Relaxed structures: HgSiO3

In HgSiO3 at 6 GPa, every Hg atom was replaced by Mg, Zn or Cd. Each began in the structure of HgSiO3, and the atoms and the lattice relaxed at 6 GPa within its symmetry.

HgSiO3 (C2/m), at 6 GPa, relaxed in PBE (ABINIT):
{"group": "C2/m", "cell": {"a": 14.047, "b": 2.792, "c": 5.923, "beta": 101.64}, "sites": [["Hg", "4i", 0.0939, 0, 0.3753], ["O", "4i", 0.0811, 0.5, 0.6667], ["O", "4i", 0.1064, 0, 0.0286], ["O", "4i", 0.2375, 0, 0.831], ["Si", "4i", 0.1646, 0.5, 0.9166]]}

MgSiO3 (C2/m), at 6 GPa, relaxed in PBE (ABINIT):
{"group": "C2/m", "cell": {"a": 12.414, "b": 2.89, "c": 5.593, "beta": 100.51}, "sites": [["Mg", "4i", 0.1599, 0, 0.3152], ["O", "4i", 0.0197, 0, 0.7474], ["O", "4i", 0.1509, 0.5, 0.0714], ["O", "4i", 0.1681, 0.5, 0.5842], ["Si", "4i", 0.093, 0.5, 0.7935]]}

ZnSiO3 (C2/m), at 6 GPa, relaxed in PBE (ABINIT):
{"group": "C2/m", "cell": {"a": 14.376, "b": 2.752, "c": 5.202, "beta": 102.72}, "sites": [["O", "4i", 0.0689, 0.5, 0.6951], ["O", "4i", 0.1218, 0, 0.1208], ["O", "4i", 0.2211, 0, 0.8118], ["Si", "4i", 0.1636, 0.5, 0.9608], ["Zn", "4i", 0.0847, 0, 0.4407]]}

CdSiO3 (C2/m), at 6 GPa, relaxed in PBE (ABINIT):
{"group": "C2/m", "cell": {"a": 12.742, "b": 2.86, "c": 5.993, "beta": 105.01}, "sites": [["Cd", "4i", 0.0973, 0, 0.2848], ["O", "4i", 0.0839, 0, 0.8854], ["O", "4i", 0.1278, 0.5, 0.5576], ["O", "4i", 0.2304, 0.5, 0.1439], ["Si", "4i", 0.1648, 0.5, 0.8381]]}
